Computed properties of Ga3AlB3N7 (R3m)

The starting structure is that of BN (F-43m), with 1/7 of the B replaced by Al and 3/7 of the B replaced by Ga in one ordered arrangement.

Method
The geometry is from r2SCAN (our DFT code, 500 eV cutoff) under symmetry constraints. Values from PBEsol (our DFT code), the machine-learned potential SevenNet-0 and the hybrid HSE06 (our DFT code) follow a separate relaxation.

Computing times, on virtual CPUs of a shared Intel Xeon server
Method | k-points | One run
r2SCAN (our DFT code) | 9×9×9 | 3 min on 2 CPUs
r2SCAN (VASP) | 9×9×9 | not given
PBEsol (our DFT code) | 9×9×9 | 4.1 min on 1 CPU
r2SCAN (our DFT code, second run) | 9×9×9 | 3.1 min on 1 CPU
HSE06 (our DFT code) | 4×4×4 | 2.2 min on 2 CPUs
B1WC (VASP) | 5×5×5 | not given
HSE06 (VASP) | 4×4×4 | not given
SevenNet-0 | n/a | under 1 s on 1 CPU
One run is the wall time to compute the 14-atom cell from scratch, at fixed geometry with those k-points, plus any analysis of its bands, orbitals and charges, which differs between methods. Semilocal runs correct the energies, forces and stresses of HSE06 (our DFT code) and HSE06 (VASP) for a coarse k-mesh, and a single run's time leaves them out.

The hardness isn't simulated, but is estimated as 0.151 times the shear modulus, by Teter's empirical rule. In tests on known covalent crystals, that was typically within 20% of the measured hardness, and at times 50% off. It leaves out the hardening of real samples by alloying, dopants and other defects.

Structure
Trigonal, R3m (No. 160, hexagonal axes), with a = 2.925 Å, c = 50.416 Å
B 3a (0, 0, 0.9993), 3a (0, 0, 0.4268), 3a (0, 0, 0.8541)
N 3a (0, 0, 0.6766), 3a (0, 0, 0.3971), 3a (0, 0, 0.1039), 3a (0, 0, 0.8245), 3a (0, 0, 0.5312), 3a (0, 0, 0.2522), 3a (0, 0, 0.9694)
Al 3a (0, 0, 0.2887)
Ga 3a (0, 0, 0.7147), 3a (0, 0, 0.1420), 3a (0, 0, 0.5694)

Al has 4 N at 1.83 to 1.84 Å; Ga has 4 N at 1.87 to 1.93 Å; B has 4 N at 1.50 to 1.77 Å.

Properties
Method | Formation energy (eV/atom) | Bulk modulus (GPa) | Vickers hardness estimate (GPa) | Shear modulus (GPa)
r2SCAN | −0.688 | n/a | n/a | n/a
PBEsol | −0.659 | 236 | 17.4 | 115
SevenNet-0 | −0.602 | 243 | 10.2 | 67
HSE06 | −0.595 | n/a | n/a | n/a

Stability
At 0 K, PBEsol finds no imaginary vibration at the zone centre.